Relaxed structures: Sc6In3PN2

In Sc6In3PN2, every Sc atom was replaced by Y or Lu. Each began in the structure of Sc6In3PN2, and the atoms and the lattice relaxed within its symmetry.

Sc6In3PN2 (C2/m), relaxed in r2SCAN+SOC:
{"group": "C2/m", "cell": {"a": 5.871, "b": 10.183, "c": 7.738, "beta": 104.77}, "sites": [["In", "2b", 0, 0.5, 0], ["In", "4g", 0, 0.1604, 0], ["N", "4h", 0, 0.3328, 0.5], ["P", "2c", 0, 0, 0.5], ["Sc", "4i", 0.1916, 0.5, 0.6697], ["Sc", "8j", 0.2399, 0.1826, 0.6701]]}

Sc6In3PN2 (C2/m), relaxed in HSE12s:
{"group": "C2/m", "cell": {"a": 5.862, "b": 10.161, "c": 7.744, "beta": 104.65}, "sites": [["In", "2b", 0, 0.5, 0], ["In", "4g", 0, 0.1607, 0], ["N", "4h", 0, 0.3328, 0.5], ["P", "2c", 0, 0, 0.5], ["Sc", "4i", 0.1915, 0.5, 0.6691], ["Sc", "8j", 0.2392, 0.1825, 0.6693]]}

Y6In3PN2 (C2/m), relaxed in PBEsol:
{"group": "C2/m", "cell": {"a": 6.24, "b": 10.82, "c": 8.115, "beta": 104.97}, "sites": [["In", "2b", 0, 0.5, 0], ["In", "4g", 0, 0.1549, 0], ["N", "4h", 0, 0.3321, 0.5], ["P", "2c", 0, 0, 0.5], ["Y", "4i", 0.1962, 0.5, 0.6748], ["Y", "8j", 0.241, 0.1813, 0.6781]]}

Y6In3PN2 (C2/m), relaxed in r2SCAN+SOC:
{"group": "C2/m", "cell": {"a": 6.33, "b": 10.974, "c": 8.149, "beta": 105.15}, "sites": [["In", "2b", 0, 0.5, 0], ["In", "4g", 0, 0.1547, 0], ["N", "4h", 0, 0.3321, 0.5], ["P", "2c", 0, 0, 0.5], ["Y", "4i", 0.1975, 0.5, 0.6759], ["Y", "8j", 0.2411, 0.1809, 0.6796]]}

Y6In3PN2 (C2/m), relaxed in HSE06:
{"group": "C2/m", "cell": {"a": 6.309, "b": 10.931, "c": 8.182, "beta": 104.95}, "sites": [["In", "2b", 0, 0.5, 0], ["In", "4g", 0, 0.1566, 0], ["N", "4h", 0, 0.3322, 0.5], ["P", "2c", 0, 0, 0.5], ["Y", "4i", 0.1969, 0.5, 0.675], ["Y", "8j", 0.2401, 0.1808, 0.6776]]}

Y6In3PN2 (C2/m), relaxed in HSE12s:
{"group": "C2/m", "cell": {"a": 6.308, "b": 10.929, "c": 8.188, "beta": 104.94}, "sites": [["In", "2b", 0, 0.5, 0], ["In", "4g", 0, 0.1566, 0], ["N", "4h", 0, 0.3323, 0.5], ["P", "2c", 0, 0, 0.5], ["Y", "4i", 0.1966, 0.5, 0.6745], ["Y", "8j", 0.2401, 0.181, 0.6771]]}

Lu6In3PN2 (C2/m), relaxed in PBEsol:
{"group": "C2/m", "cell": {"a": 6.054, "b": 10.492, "c": 7.923, "beta": 104.82}, "sites": [["In", "2b", 0, 0.5, 0], ["In", "4g", 0, 0.1578, 0], ["Lu", "4i", 0.1953, 0.5, 0.6747], ["Lu", "8j", 0.2408, 0.1816, 0.6766], ["N", "4h", 0, 0.3325, 0.5], ["P", "2c", 0, 0, 0.5]]}

Lu6In3PN2 (C2/m), relaxed in r2SCAN+SOC:
{"group": "C2/m", "cell": {"a": 6.115, "b": 10.599, "c": 7.954, "beta": 104.96}, "sites": [["In", "2b", 0, 0.5, 0], ["In", "4g", 0, 0.1577, 0], ["Lu", "4i", 0.1964, 0.5, 0.6753], ["Lu", "8j", 0.2409, 0.1813, 0.6773], ["N", "4h", 0, 0.3325, 0.5], ["P", "2c", 0, 0, 0.5]]}

Lu6In3PN2 (C2/m), relaxed in HSE06:
{"group": "C2/m", "cell": {"a": 6.153, "b": 10.662, "c": 8.013, "beta": 104.86}, "sites": [["In", "2b", 0, 0.5, 0], ["In", "4g", 0, 0.1583, 0], ["Lu", "4i", 0.1963, 0.5, 0.6751], ["Lu", "8j", 0.2403, 0.1811, 0.6768], ["N", "4h", 0, 0.3325, 0.5], ["P", "2c", 0, 0, 0.5]]}

Lu6In3PN2 (C2/m), relaxed in HSE12s:
{"group": "C2/m", "cell": {"a": 6.162, "b": 10.676, "c": 8.028, "beta": 104.86}, "sites": [["In", "2b", 0, 0.5, 0], ["In", "4g", 0, 0.1582, 0], ["Lu", "4i", 0.196, 0.5, 0.6747], ["Lu", "8j", 0.2402, 0.1813, 0.6764], ["N", "4h", 0, 0.3326, 0.5], ["P", "2c", 0, 0, 0.5]]}

Y6In3PN2 (C2/m), held on the lattice of Sc6In3PN2, relaxed in r2SCAN:
{"group": "C2/m", "cell": {"a": 5.872, "b": 10.181, "c": 7.743, "beta": 104.71}, "sites": [["In", "2b", 0, 0.5, 0], ["In", "4g", 0, 0.151, 0], ["N", "4h", 0, 0.3311, 0.5], ["P", "2c", 0, 0, 0.5], ["Y", "4i", 0.1956, 0.5, 0.6799], ["Y", "8j", 0.2445, 0.1819, 0.688]]}

Y6In3PN2 (C2/m), held on the lattice of Sc6In3PN2, relaxed in PBEsol:
{"group": "C2/m", "cell": {"a": 5.81, "b": 10.076, "c": 7.691, "beta": 104.67}, "sites": [["In", "2b", 0, 0.5, 0], ["In", "4g", 0, 0.1511, 0], ["N", "4h", 0, 0.331, 0.5], ["P", "2c", 0, 0, 0.5], ["Y", "4i", 0.195, 0.5, 0.6797], ["Y", "8j", 0.2446, 0.1821, 0.6876]]}

Y6In3PN2 (C2/m), held on the lattice of Sc6In3PN2, relaxed in r2SCAN+SOC:
{"group": "C2/m", "cell": {"a": 5.871, "b": 10.183, "c": 7.738, "beta": 104.77}, "sites": [["In", "2b", 0, 0.5, 0], ["In", "4g", 0, 0.1508, 0], ["N", "4h", 0, 0.3311, 0.5], ["P", "2c", 0, 0, 0.5], ["Y", "4i", 0.1958, 0.5, 0.68], ["Y", "8j", 0.2447, 0.1819, 0.6883]]}

Y6In3PN2 (C2/m), held on the lattice of Sc6In3PN2, relaxed in HSE06:
{"group": "C2/m", "cell": {"a": 5.862, "b": 10.162, "c": 7.744, "beta": 104.64}, "sites": [["In", "2b", 0, 0.5, 0], ["In", "4g", 0, 0.1524, 0], ["N", "4h", 0, 0.3313, 0.5], ["P", "2c", 0, 0, 0.5], ["Y", "4i", 0.1956, 0.5, 0.6794], ["Y", "8j", 0.2439, 0.1818, 0.6866]]}

Y6In3PN2 (C2/m), held on the lattice of Sc6In3PN2, relaxed in HSE12s:
{"group": "C2/m", "cell": {"a": 5.862, "b": 10.161, "c": 7.744, "beta": 104.65}, "sites": [["In", "2b", 0, 0.5, 0], ["In", "4g", 0, 0.1524, 0], ["N", "4h", 0, 0.3314, 0.5], ["P", "2c", 0, 0, 0.5], ["Y", "4i", 0.1953, 0.5, 0.6791], ["Y", "8j", 0.2438, 0.1819, 0.6862]]}
